Computed properties of Sc2Co3RhSn2 (Fmmm)

Sc2Co3RhSn2 was modelled from ScCo2Sn (Fm-3m) by rearranging the Sc and Sn atoms into a pattern of space group P4/mmm, then replacing 25% of the Co by Rh in an ordered pattern.

Method
The geometry is from r2SCAN (500 eV cutoff) under symmetry constraints. Values from the hybrid HSE06 and PBEsol follow a separate relaxation.

Computing times, on virtual CPUs of a shared AMD EPYC server
Method | k-points | One run
r2SCAN | 9×9×9 | 2 min on 2 CPUs
PBEsol | 9×9×9 | 2.3 min on 1 CPU
HSE06 | 7×7×7 | 2.8 min on 12 CPUs
PBEsol+DMFT (w2dynamics) | 8×8×8 | not given
One run is the wall time to compute the 8-atom cell from scratch, at fixed geometry with those k-points, plus any analysis of its bands, orbitals and charges, which differs between methods. DMFT's k-points and times are for primitive cells, which can have fewer atoms, and one run covers its bands and all the iterations of its loop.

r2SCAN tends to overstate a metal's moments. HSE06 tends to make a metal's bands too wide and its moments too large, so a GGA is often nearer to measurement. The density of states is a broadened average over interpolated bands, and can be 20% or more from the value at the Fermi level itself. Bulk Sc2Co3RhSn2 was computed with parallel spins. At its relaxed geometry under PBEsol, the lower of two antiparallel starts ends within 15 meV per magnetic atom, so the true order is left open. That test may not hold for r2SCAN, which finds much larger moments.

Structure
{"space_group": "Fmmm (No. 69)", "abc_angstrom": [6.479, 8.69, 8.811], "angles": [90, 90, 90], "sites": [["Sc", "8e", 0.25, 0.25, 0], ["Sn", "8d", 0.25, 0, 0.25], ["Rh", "4a", 0, 0, 0], ["Co", "4b", 0, 0, 0.5], ["Co", "8c", 0, 0.25, 0.25]]}

Properties
Property | Method and value
Formation energy (eV/atom) | r2SCAN gives −0.413, HSE06 gives −0.565, PBEsol gives −0.452
Spin moment per atom (μB) | r2SCAN gives 0.25, HSE06 gives 0.28, PBEsol gives 0.18
Volume per atom (Å³) | r2SCAN gives 15.50, HSE06 gives 15.87, PBEsol gives 14.95
Bulk modulus (GPa) | r2SCAN gives 138, HSE06 gives 106, PBEsol gives 152
Density of states within 0.4 eV of E_F (states/eV per atom) | r2SCAN gives 0.30, HSE06 gives 0.27, PBEsol gives 0.60

It has no band gap in r2SCAN. It has none in HSE06 either. Dynamical mean-field theory (PBEsol+DMFT in w2dynamics; U = 7.3 eV and J = 0.88 eV on Co d; U = 4.5 eV and J = 0.67 eV on Rh d) describes the paramagnet at 600 K. Such results depend on U and J. The paramagnet is a Fermi liquid. It has a mass enhancement of 1.7 and no large unscreened d moment.

Stability
At 0 K, PBEsol finds no imaginary vibration at the zone centre.